Re3Si4 (I4/mmm)

Re3Si4 was derived from Mn3Si4 (I4/mmm) by replacing Mn by Re.

Structure relaxed by r2SCAN in our DFT code. Relaxed separately: the hybrid HSE06 (our DFT code), PBEsol (our DFT code) and the machine-learned potential PET-OMat-S.

Computing times, on virtual CPUs of a shared Intel Xeon server
Method | k-points | One run
r2SCAN (our DFT code) | 14×14×14 | 2.4 min on 1 CPU
PBEsol (our DFT code) | 14×14×14 | 94 s on 1 CPU
r2SCAN-L (VASP) | 14×14×14 | not given
r2SCAN (our DFT code, second run) | 14×14×14 | 89 s on 1 CPU
HSE06 (our DFT code) | 11×11×11 | 53 s on 12 CPUs
PET-OMat-S | n/a | 1.6 s on 1 CPU
One run is the wall time to compute the 7-atom cell from scratch, at fixed geometry with those k-points, plus any analysis of its bands, orbitals and charges, which differs between methods.

HSE06 tends to make a metal's bands too wide and its moments too large, so a GGA is often nearer to measurement. The density of states is a broadened average over interpolated bands, and can be 20% or more from the value at the Fermi level itself.

Tetragonal, I4/mmm (No. 139), with a = 3.056 Å, c = 19.475 Å
Si 4e (0, 0, 0.2858), 4e (0, 0, 0.4273)
Re 2a (0, 0, 0), 4e (0, 0, 0.1524)

Formation energy (eV/atom): r2SCAN gives −0.260, HSE06 gives −0.336, PBEsol gives −0.354, PET-OMat-S gives −0.275
Volume per atom (Å³): r2SCAN gives 12.99, HSE06 gives 12.91, PBEsol gives 12.97, PET-OMat-S gives 13.31
Bulk modulus (GPa): PBEsol gives 270, PET-OMat-S gives 245
Density of states at E_F (states/eV per atom): r2SCAN gives 0.36, HSE06 gives 0.32, PBEsol gives 0.37
Highest phonon at Γ (cm⁻¹): r2SCAN gives 436, HSE06 gives 445, PBEsol gives 432, PET-OMat-S gives 418

It has no band gap in r2SCAN, and the states at the Fermi level are mainly Re d. It has none in HSE06 either.

At 0 K, r2SCAN finds no imaginary vibration at the zone centre, though HSE06 finds it unstable against strain.